Crystal record: WHfMoReSe8 (Pmm2)

This crystal was modelled from WMo2ReSe8 (Pmm2; itself made from WSe2 by substitution) by replacing 50% of the Mo by Hf in an ordered pattern.

VASP relaxed the cell in PBE+D3(BJ), with PBE PAW potentials (Se, Mo_sv, Hf_pv, W_sv, Re), a 450 eV cutoff, Gaussian smearing of 0.1 eV. That geometry also served for r2SCAN+rVV10 (VASP).

Computing times, on virtual CPUs of a shared server
Method | k-points | One run
PBE+D3(BJ) (VASP) | 11×3×6 | 4.7 min on 8 CPUs
r2SCAN+rVV10 (VASP) | 11×3×6 | 9 min on 12 CPUs
One run is the wall time to compute the 12-atom cell from scratch, at fixed geometry with those k-points, plus any analysis of its bands, orbitals and charges, which differs between methods.

The density of states is a broadened average over interpolated bands, and can be 20% or more from the value at the Fermi level itself. The spins were started parallel, and another order may lie lower.

data_WHfMoReSe8
_symmetry_space_group_name_H-M 'Pmm2'
_symmetry_Int_Tables_number 25
_cell_length_a 3.371
_cell_length_b 12.456
_cell_length_c 5.838
_cell_angle_alpha 90
_cell_angle_beta 90
_cell_angle_gamma 90
loop_
_atom_site_label
_atom_site_fract_x
_atom_site_fract_y
_atom_site_fract_z
Se1 0 0.3677 0.3238
Se2 0.5 0.1288 0.1694
Se3 0.5 0.3584 0.8398
Se4 0 0.1326 0.6643
Hf1 0 0.5 0.6813
Mo1 0.5 0 0.8276
W1 0.5 0.5 0.1587
Re1 0 0 0.338

Formation energy (eV/atom): PBE+D3(BJ) gives −0.590
Spin moment per atom (μB): PBE+D3(BJ) gives 0.01, r2SCAN+rVV10 gives 0.03
Volume per atom (Å³): PBE+D3(BJ) gives 20.43
Density of states within 0.4 eV of E_F (states/eV per atom): PBE+D3(BJ) gives 0.44, r2SCAN+rVV10 gives 0.36

It has no band gap in PBE+D3(BJ).

Its PBE+D3(BJ) energy of mixing from WMo2ReSe8 and WHf2ReSe8 in the Pmm2 structure is +39 meV/atom.